Crystal record: GaSb2BBi4 (P3m1)

This crystal was built from GaAl2BN4 (P3m1; itself made from GaN by substitution) by replacing N by Bi, then replacing Al by Sb.

Method
PBE: plane-wave DFT (VASP), gave the structure
PET-OMat-S: machine-learned potential, relaxed for itself

Computing times, on virtual CPUs of a shared server
Method | k-points | One run
PBE (VASP) | 11×11×3 | 3.3 min on 4 CPUs
SCAN (VASP) | 11×11×3 | 36 min on 2 CPUs
PET-OMat-S | n/a | under 1 s on 1 CPU
One run is the wall time to compute the 8-atom cell from scratch, at fixed geometry with those k-points, plus any analysis of its bands, orbitals and charges, which differs between methods.

An atom moved by 0.8 Å as the cell relaxed, so its bonds may not be those that it was built with. The cell's proportions changed by 33% as it relaxed. A machine-learned potential finds that this structure, once disturbed, distorts and gains at least 43 meV per atom. The density of states is a broadened average over interpolated bands, and can be 20% or more from the value at the Fermi level itself.

Properties
Property | Method and value
Formation energy (eV/atom) | PBE gives 0.384, PET-OMat-S gives 0.422
Volume per atom (Å³) | PBE gives 34.92, PET-OMat-S gives 35.25
Density of states at E_F (states/eV per atom) | PBE gives 0.31

It has no band gap in PBE.

Stability
At 0 K, PET-OMat-S finds a vibration that is very soft or unstable. In PBE it is unstable against its elements.

Structure
The crystal is trigonal (P3m1). Its primitive cell in POSCAR format:
GaSb2BBi4
1.0
4.1717 0 0
-2.0859 3.6128 0
0 0 18.5342
B Bi Sb Ga
1 4 2 1
Direct
0 0 0.241
0 0 0.3742
0.6667 0.3333 0.2011
0 0 0.9738
0.6667 0.3333 0.6769
0.6667 0.3333 0.4675
0 0 0.7696
0.6667 0.3333 0.046